HfZrIr6Ge8 (Cm)

HfZrIr6Ge8 was derived from ZrNi3Ge4 (Pm; itself made from NiGe by substitution) by replacing Ni by Ir, then replacing 50% of the Zr by Hf in an ordered pattern.

How was it computed?
We optimised the atoms and lattice with plane-wave r2SCAN in VASP, keeping the symmetry. For comparison we relaxed it with the machine-learned potential PET-OMat-S.

Computing times, on virtual CPUs of a shared Intel Xeon server
Method | k-points | One run
r2SCAN (VASP) | 5×5×5 | not given
r2SCAN (GPAW) | 5×5×5 | 8.4 min on 8 CPUs
SCAN+rVV10 (VASP) | 5×5×5 | not given
PET-OMat-S | n/a | under 1 s on 1 CPU
One run is the wall time to compute the 16-atom cell from scratch, at fixed geometry with those k-points, plus any analysis of its bands, orbitals and charges, which differs between methods.

The density of states is a broadened average over interpolated bands, and can be 20% or more from the value at the Fermi level itself.

Where are the atoms?
Monoclinic, Cm (No. 8), with a = 11.381 Å, b = 7.610 Å, c = 8.374 Å, β = 132.5°
Ir 2a (0.4030, 0, 0.299), 2a (0.9005, 0, 0.297), 4b (0.1026, 0.251, 0.693), 4b (0.4172, 0.246, 0.830)
Ge 2a (0.6184, 0, 0.896), 2a (0.1179, 0, 0.894), 4b (0.3602, 0.249, 0.080), 2a (0.7075, 0, 0.605), 2a (0.2046, 0, 0.605), 4b (0.3146, 0.250, 0.424)
Hf 2a (0.5800, 0, 0.175)
Zr 2a (0.0789, 0, 0.174)

What does the calculation predict?
Method | Formation energy (eV/atom) | Volume per atom (Å³) | Bulk modulus (GPa) | Density of states within 0.4 eV of E_F (states/eV per atom)
r2SCAN | −0.410 | 16.72 | n/a | 0.43
PET-OMat-S | −0.376 | 17.07 | 141 | n/a

It has no band gap in r2SCAN.

What is known of its stability?
At 0 K, PET-OMat-S finds no imaginary vibration in a supercell of 64 atoms.